Relaxed structures: CrMoN2

One point defect at a time was put into CrMoN2: N vacancy; Cr-on-N antisite; Cr vacancy. The perfect cell has 32 atoms. Its lattice was held, and the atoms relaxed.

CrMoN2 (P63/mmc), relaxed in PBEsol (Quantum ESPRESSO):
{"group": "P6_3/mmc", "cell": {"a": 2.784, "c": 10.627}, "sites": [["Cr", "2a", 0, 0, 0], ["Mo", "2b", 0, 0, 0.25], ["N", "4f", "1/3", "2/3", 0.6199]]}

A neutral Cr vacancy in CrMoN2 (P63/mmc), 32-atom cell, spin-polarized, relaxed in PBEsol (Quantum ESPRESSO):
{"group": "P-3m1", "cell": {"a": 5.568, "c": 10.627}, "sites": [["Cr", "1a", 0, 0, 0], ["Cr", "3e", 0, 0.5, 0], ["Cr", "3f", 0, 0.5, 0.5], ["Mo", "2c", 0, 0, 0.2579], ["Mo", "6i", 0.003, 0.5015, 0.2503], ["N", "2d", "1/3", "2/3", 0.618], ["N", "2d", "1/3", "2/3", 0.8798], ["N", "6i", 0.1661, 0.3322, 0.1211], ["N", "6i", 0.1699, 0.3398, 0.3774]]}
